Relaxed structures: NaS

The crystal structure of NaS was changed from P-62m to R-3m or wurtzite. The composition was held, and the atoms and the lattice relaxed within each structure's symmetry.

NaS (P-62m), relaxed in PBE (VASP):
{"group": "P-62m", "cell": {"a": 7.671, "c": 5.383}, "sites": [["Na", "3f", 0, 0.3104, 0], ["Na", "3g", 0, 0.6439, 0.5], ["S", "2e", 0, 0, 0.3015], ["S", "4h", "1/3", "2/3", 0.2001]]}

NaS (Pm-3m), unstable to distortion according to a learned potential, relaxed in PBE (VASP):
{"group": "Pm-3m", "cell": {"a": 3.402}, "sites": [["Na", "1a", 0, 0, 0], ["S", "1b", 0.5, 0.5, 0.5]]}

NaS (P63/mmc), unstable to distortion according to a learned potential, relaxed in PBE (VASP):
{"group": "P6_3/mmc", "cell": {"a": 4.837, "c": 5.553}, "sites": [["Na", "2d", "1/3", "2/3", 0.75], ["S", "2c", "1/3", "2/3", 0.25]]}
